Monoclinic TiRuAl5 from first principles

TiRuAl5 was built from TiCuAl5 (R3m; itself made from Al by substitution) by replacing Cu by Ni, then replacing Ni by Ru.

Method
The geometry is from r2SCAN (VASP, 450 eV cutoff) under symmetry constraints. Values from the machine-learned potential PET-OMat-S follow a separate relaxation.

Computing times, on virtual CPUs of a shared Intel Xeon server
Method | k-points | One run
r2SCAN (VASP) | 14×14×2 | 4 min on 4 CPUs
LAK (VASP) | 14×14×2 | 4.4 min on 8 CPUs
PET-OMat-S | n/a | under 1 s on 1 CPU
One run is the wall time to compute the 7-atom cell from scratch, at fixed geometry with those k-points, plus any analysis of its bands, orbitals and charges, which differs between methods.

Optical values are for the mean permittivity over polarisations, from direct transitions, broadened by 0.1 eV or more, and lack excitons, local fields and phonons. They have a k-mesh of their own (22×22×4), which can leave them a few per cent off. Free electrons have Gaussian fillings of 0.2 eV here, and an assumed damping of 0.1 eV. In tests on known metals, the reflectance of orange or red light was typically 5 points off, but up to 30 in coloured ones such as copper and gold. In tests on known crystals, the index and extinction at 193 nm were typically 0.1 off, and at times 0.6. The density of states is a broadened average over interpolated bands, and can be 20% or more from the value at the Fermi level itself.

Properties
Property | r2SCAN | PET-OMat-S
Formation energy (eV/atom) | −0.154 | −0.143
Volume per atom (Å³) | 15.68 | 16.07
Reflectance at 589 nm (%) | 77.7 | n/a
Refractive index at 589 nm | 2.74 | n/a
Extinction coefficient at 193 nm | 2.37 | n/a
Bulk modulus (GPa) | n/a | 96
Density of states at E_F (states/eV per atom) | 0.55 | n/a

It has no band gap in r2SCAN, and the states at the Fermi level are mainly Ti d and Ru d.

Stability
At 0 K, PET-OMat-S finds no imaginary vibration in a supercell of 28 atoms.

Structure
The crystal is monoclinic (Cm). Its primitive cell in POSCAR format:
TiRuAl5
1.0
-2.8808 0.0049 -0.0078
-1.4446 2.4924 -0.0078
1.4001 -0.8083 -15.2959
Al Ti Ru
5 1 1
Direct
0.0002 0.0002 0.9861
0.7154 0.7154 0.1357
0.4284 0.4284 0.2831
0.1412 0.1412 0.4297
0.8541 0.8541 0.5799
0.5687 0.5687 0.728
0.292 0.292 0.8575